Relaxed structures: Cd5S4Se

One point defect at a time was put into Cd5S4Se: S vacancy (site 1 of 2); Cd vacancy (site 1 of 3); Se-on-Cd antisite (site 3 of 3). The perfect cell has 30 atoms. Its lattice was held, and the atoms relaxed.

Cd5S4Se (R-3m), relaxed in PBEsol:
{"group": "R-3m", "cell": {"a": 3.845, "c": 47.235}, "sites": [["Cd", "3a", 0, 0, 0], ["Cd", "6c", 0, 0, 0.2023], ["Cd", "6c", 0, 0, 0.3988], ["S", "6c", 0, 0, 0.0983], ["S", "6c", 0, 0, 0.3005], ["Se", "3b", 0, 0, 0.5]]}

A neutral S vacancy (site 1 of 2) in Cd5S4Se (R-3m), 30-atom cell, relaxed in r2SCAN:
29
Lattice="5.8342 -3.3684 0 5.8342 3.3684 0 -1.9447 1.1228 15.8791" pbc="T T T"
Cd 5.784 -3.339 0.042
Cd 7.779 -0.06 0.043
Cd 3.941 0.03 0.043
S 3.851 -2.224 1.512
S 1.945 1.078 1.515
S 5.873 1.145 1.515
Cd 1.945 -1.123 3.149
Cd 5.834 -1.122 3.148
Cd 3.889 2.245 3.148
S -0.005 0.003 4.673
S 3.894 0.003 4.672
S 7.779 -0.005 4.672
Cd 3.89 -2.246 6.256
Cd 1.944 1.123 6.256
Cd 5.834 1.123 6.256
Se 1.949 -1.125 7.948
Se 5.834 -1.119 7.952
Se 3.886 2.243 7.952
Cd 0 0 9.603
Cd 3.89 0 9.604
Cd 7.779 0 9.604
S 3.927 -2.267 11.241
S 1.906 1.101 11.239
S 5.834 1.167 11.239
Cd 1.994 -1.151 12.712
Cd 5.834 -1.064 12.71
Cd 3.839 2.216 12.71
S 3.891 0.002 14.318
S 7.778 -0.002 14.318

A neutral S vacancy (site 1 of 2) in Cd5S4Se (R-3m), 30-atom cell, relaxed in PBEsol:
29
Lattice="5.7682 -3.3303 0 5.7682 3.3303 0 -1.9227 1.1101 15.7449" pbc="T T T"
Cd 5.7 -3.291 0.063
Cd 7.692 -0.083 0.066
Cd 3.918 0.041 0.066
S 3.796 -2.192 1.495
S 1.924 1.049 1.497
S 5.822 1.139 1.497
Cd 1.924 -1.111 3.141
Cd 5.769 -1.11 3.127
Cd 3.845 2.22 3.127
S -0.008 0.005 4.631
S 3.853 0.004 4.628
S 7.691 -0.008 4.628
Cd 3.847 -2.221 6.199
Cd 1.922 1.11 6.199
Cd 5.768 1.111 6.199
Se 1.93 -1.114 7.879
Se 5.768 -1.103 7.886
Se 3.839 2.217 7.886
Cd -0.001 0.001 9.505
Cd 3.845 0 9.521
Cd 7.69 0.001 9.521
S 3.894 -2.248 11.152
S 1.868 1.08 11.151
S 5.767 1.172 11.151
Cd 1.991 -1.149 12.586
Cd 5.767 -1.027 12.583
Cd 3.773 2.18 12.583
S 3.847 0.003 14.197
S 7.69 -0.003 14.197

A neutral Cd vacancy (site 1 of 3) in Cd5S4Se (R-3m), 30-atom cell, relaxed in r2SCAN:
{"group": "C2/m", "cell": {"a": 6.737, "b": 11.668, "c": 16.037, "beta": 98.05}, "sites": [["Cd", "4g", 0, 0.3336, 0], ["Cd", "4i", 0.1112, 0.5, 0.8111], ["Cd", "4i", 0.2055, 0, 0.6108], ["Cd", "8j", 0.1002, 0.1635, 0.8112], ["Cd", "8j", 0.2027, 0.3325, 0.6097], ["S", "4i", 0.0978, 0, 0.292], ["S", "4i", 0.1824, 0.5, 0.1023], ["S", "8j", 0.0989, 0.3326, 0.2999], ["S", "8j", 0.2096, 0.1757, 0.1016], ["Se", "2d", 0, 0.5, 0.5], ["Se", "4h", 0, 0.1635, 0.5]]}

A neutral Cd vacancy (site 1 of 3) in Cd5S4Se (R-3m), 30-atom cell, relaxed in PBEsol:
{"group": "C2/m", "cell": {"a": 6.661, "b": 11.536, "c": 15.901, "beta": 98.03}, "sites": [["Cd", "4g", 0, 0.3336, 0], ["Cd", "4i", 0.1109, 0.5, 0.8107], ["Cd", "4i", 0.2053, 0, 0.6109], ["Cd", "8j", 0.1001, 0.1637, 0.8107], ["Cd", "8j", 0.2027, 0.3327, 0.6095], ["S", "4i", 0.0979, 0, 0.2915], ["S", "4i", 0.1821, 0.5, 0.1025], ["S", "8j", 0.0988, 0.3325, 0.2997], ["S", "8j", 0.2098, 0.1758, 0.1016], ["Se", "2d", 0, 0.5, 0.5], ["Se", "4h", 0, 0.1633, 0.5]]}

A neutral Se-on-Cd antisite (site 3 of 3) in Cd5S4Se (R-3m), 30-atom cell, relaxed in r2SCAN:
30
Lattice="5.8342 -3.3684 0 5.8342 3.3684 0 -1.9447 1.1228 15.8791" pbc="T T T"
S 1.93 1.093 1.621
S 5.816 1.132 1.567
S 9.687 1.128 1.581
Cd 5.798 -1.116 3.046
Cd 3.844 2.227 3.061
Cd 7.764 2.218 3.065
S 0.003 0.009 4.641
S 3.949 -0.027 4.686
S 7.774 0.061 4.68
Cd 1.831 1.061 6.082
Cd 9.672 0.98 6.168
Cd 5.682 1.156 6.174
Se 3.472 2.014 7.825
Se 5.522 -1.365 7.973
Se 7.409 2.108 7.973
Se 0.084 0.053 9.338
Cd 7.925 -0.011 9.797
Cd 3.952 0.136 9.795
S 3.93 -2.092 11.229
S 5.986 1.087 11.224
S 2.246 1.294 11.443
Cd 2.026 -1.066 12.75
Cd 5.923 -1.079 12.748
Cd 4.061 2.349 12.803
S 0.049 0.031 14.308
S 3.947 -0.016 14.425
S 7.788 0.049 14.416
Cd 1.994 1.152 15.841
Cd 3.904 -2.225 15.865
Cd 5.861 1.131 15.862

A neutral Se-on-Cd antisite (site 3 of 3) in Cd5S4Se (R-3m), 30-atom cell, relaxed in PBEsol:
30
Lattice="5.7682 -3.3303 0 5.7682 3.3303 0 -1.9227 1.1101 15.7449" pbc="T T T"
S 5.746 1.121 1.533
S 1.911 1.085 1.6
S 9.587 1.109 1.558
Cd 5.745 -1.102 3.033
Cd 7.685 2.201 3.047
Cd 3.808 2.205 3.053
S 0.023 0.018 4.617
S 3.937 -0.011 4.645
S 7.713 0.081 4.64
Cd 9.594 1.02 6.137
Cd 1.83 1.059 6.055
Cd 5.679 1.144 6.144
Se 3.503 2.031 7.746
Se 5.524 -1.314 7.957
Se 7.39 2.121 7.958
Se 0.014 0.014 9.374
Cd 7.773 -0.03 9.662
Cd 3.859 0.091 9.66
S 3.917 -2.119 11.098
S 5.889 1.127 11.093
S 2.189 1.261 11.304
Cd 1.98 -1.071 12.636
Cd 5.829 -1.075 12.632
Cd 3.975 2.298 12.705
S 0.027 0.02 14.185
S 3.874 -0.037 14.267
S 7.664 0.035 14.256
Cd 3.849 -2.21 15.732
Cd 1.953 1.129 15.716
Cd 5.78 1.116 15.731
